Relaxed structures: Zr4RhGe

In Zr4RhGe, every Rh atom was replaced by Pt or Au. Each began in the structure of Zr4RhGe, and the atoms and the lattice relaxed within its symmetry.

Zr4RhGe (I422), relaxed in LDA (GPAW):
{"group": "I422", "cell": {"a": 6.497, "c": 5.322}, "sites": [["Ge", "2b", 0, 0, 0.5], ["Rh", "2a", 0, 0, 0], ["Zr", "8j", 0.1588, 0.3412, 0.25]]}

Zr4RhGe (I422), relaxed in OFR2 (VASP):
{"group": "I422", "cell": {"a": 6.582, "c": 5.384}, "sites": [["Ge", "2b", 0, 0, 0.5], ["Rh", "2a", 0, 0, 0], ["Zr", "8j", 0.1591, 0.3409, 0.25]]}

Zr4PtGe (I422), relaxed in PBEsol (our DFT code):
{"group": "I422", "cell": {"a": 6.537, "c": 5.5}, "sites": [["Ge", "2b", 0, 0, 0.5], ["Pt", "2a", 0, 0, 0], ["Zr", "8j", 0.1577, 0.3423, 0.25]]}

Zr4PtGe (I422), relaxed in LDA (GPAW):
{"group": "I422", "cell": {"a": 6.486, "c": 5.442}, "sites": [["Ge", "2b", 0, 0, 0.5], ["Pt", "2a", 0, 0, 0], ["Zr", "8j", 0.1573, 0.3427, 0.25]]}

Zr4PtGe (I422), relaxed in OFR2 (VASP):
{"group": "I422", "cell": {"a": 6.561, "c": 5.521}, "sites": [["Ge", "2b", 0, 0, 0.5], ["Pt", "2a", 0, 0, 0], ["Zr", "8j", 0.158, 0.342, 0.25]]}

Zr4PtGe (I422), relaxed in r2SCAN+SOC (our DFT code):
{"group": "I422", "cell": {"a": 6.604, "c": 5.548}, "sites": [["Ge", "2b", 0, 0, 0.5], ["Pt", "2a", 0, 0, 0], ["Zr", "8j", 0.1585, 0.3415, 0.25]]}

Zr4AuGe (I422), relaxed in PBEsol (our DFT code):
{"group": "I422", "cell": {"a": 6.615, "c": 5.496}, "sites": [["Au", "2a", 0, 0, 0], ["Ge", "2b", 0, 0, 0.5], ["Zr", "8j", 0.1547, 0.3453, 0.25]]}

Zr4AuGe (I422), relaxed in LDA (GPAW):
{"group": "I422", "cell": {"a": 6.556, "c": 5.46}, "sites": [["Au", "2a", 0, 0, 0], ["Ge", "2b", 0, 0, 0.5], ["Zr", "8j", 0.1543, 0.3457, 0.25]]}

Zr4AuGe (I422), relaxed in OFR2 (VASP):
{"group": "I422", "cell": {"a": 6.639, "c": 5.517}, "sites": [["Au", "2a", 0, 0, 0], ["Ge", "2b", 0, 0, 0.5], ["Zr", "8j", 0.1551, 0.3449, 0.25]]}

Zr4AuGe (I422), relaxed in r2SCAN+SOC (our DFT code):
{"group": "I422", "cell": {"a": 6.679, "c": 5.549}, "sites": [["Au", "2a", 0, 0, 0], ["Ge", "2b", 0, 0, 0.5], ["Zr", "8j", 0.1556, 0.3444, 0.25]]}

Zr4AuGe (I422), relaxed in HSE06 (our DFT code):
{"group": "I422", "cell": {"a": 6.676, "c": 5.545}, "sites": [["Au", "2a", 0, 0, 0], ["Ge", "2b", 0, 0, 0.5], ["Zr", "8j", 0.1553, 0.3447, 0.25]]}
